Relaxed structures: Mg2LaInSi

Films of Mg2LaInSi with (100) faces were cut to different thicknesses. Each has the bulk's composition, and bare surfaces. Indices refer to the conventional cell of the ordered crystal (I4mm). The in-plane lattice was held at the bulk's, and all atoms relaxed.

The (100) surface of Mg2LaInSi (I4mm), 4.4 Å film, relaxed in r2SCAN (VASP):
10
Lattice="12.1225 0 0 0 4.4431 0 0 0 15.1951" pbc="T T F"
Mg 8.993 0 6.105
Mg 2.692 0 6.508
In 10.7 2.222 6.49
La 5.918 2.222 6.671
Si 1.243 2.222 7.041
Si 7.304 0 8.154
La 11.979 0 8.524
In 4.639 0 8.705
Mg 8.753 2.222 8.687
Mg 2.932 2.222 9.09

The (100) surface of Mg2LaInSi (I4mm), 4.4 Å film, relaxed in PBEsol (VASP):
10
Lattice="12.2303 0 0 0 4.3694 0 0 0 15.1951" pbc="T T F"
Mg 9.008 0 6.077
Mg 2.758 0 6.513
In 10.797 2.185 6.461
La 5.996 2.185 6.712
Si 1.251 2.185 7.018
Si 7.366 0 8.177
La 12.111 0 8.483
In 4.682 0 8.734
Mg 8.873 2.185 8.682
Mg 2.893 2.185 9.118

The (100) surface of Mg2LaInSi (I4mm), 6.6 Å film, relaxed in r2SCAN (VASP):
15
Lattice="12.1225 0 0 0 4.4431 0 0 0 17.3901" pbc="T T F"
In 10.711 2.222 6.2
Mg 2.56 0 6.303
Mg 8.896 0 6.413
Si 1.153 2.222 6.578
La 6.098 2.222 6.799
La 0.011 0 8.695
In 4.533 0 8.695
Si 7.331 0 8.695
Mg 2.749 2.222 8.695
Mg 9.116 2.222 8.695
La 6.098 2.222 10.591
Si 1.153 2.222 10.812
Mg 8.896 0 10.978
Mg 2.56 0 11.087
In 10.711 2.222 11.19

The (100) surface of Mg2LaInSi (I4mm), 6.6 Å film, relaxed in PBEsol (VASP):
15
Lattice="12.2303 0 0 0 4.3694 0 0 0 17.3901" pbc="T T F"
In 10.814 2.185 6.244
Mg 2.621 0 6.317
Mg 8.922 0 6.36
Si 1.152 2.185 6.608
La 6.179 2.185 6.78
La 0.034 0 8.695
In 4.6 0 8.695
Si 7.355 0 8.695
Mg 2.777 2.185 8.695
Mg 9.17 2.185 8.695
La 6.179 2.185 10.61
Si 1.152 2.185 10.782
Mg 8.922 0 11.03
Mg 2.621 0 11.073
In 10.814 2.185 11.146

The (100) surface of Mg2LaInSi (I4mm), 8.8 Å film, relaxed in r2SCAN (VASP):
20
Lattice="12.1225 0 0 0 4.4431 0 0 0 19.5852" pbc="T T F"
Mg 2.531 0 6.275
Mg 8.883 0 6.325
In 10.691 2.222 6.353
La 6.154 2.222 6.598
Si 1.14 2.222 6.651
In 4.573 0 8.452
Si 7.285 0 8.588
La 0.015 0 8.748
Mg 2.779 2.222 8.719
Mg 8.979 2.222 8.701
La 6.077 2.222 10.838
Mg 2.917 0 10.884
Mg 8.841 0 10.866
Si 1.224 2.222 10.998
In 10.634 2.222 11.133
Si 7.201 0 12.934
La 0.093 0 12.988
In 4.63 0 13.233
Mg 2.822 2.222 13.26
Mg 8.593 2.222 13.31

The (100) surface of Mg2LaInSi (I4mm), 8.8 Å film, relaxed in PBEsol (VASP):
20
Lattice="12.2303 0 0 0 4.3694 0 0 0 19.5852" pbc="T T F"
Mg 2.599 0 6.339
Mg 8.929 0 6.303
In 10.817 2.185 6.368
Si 1.147 2.185 6.72
La 6.176 2.185 6.654
In 4.629 0 8.523
Si 7.32 0 8.584
Mg 9.043 2.185 8.667
La 0.035 0 8.768
Mg 2.807 2.185 8.762
Mg 8.923 0 10.823
La 6.151 2.185 10.817
Mg 2.927 0 10.918
Si 1.205 2.185 11.002
In 10.744 2.185 11.063
La 0.061 0 12.931
Si 7.263 0 12.865
In 4.702 0 13.217
Mg 8.714 2.185 13.246
Mg 2.814 2.185 13.282
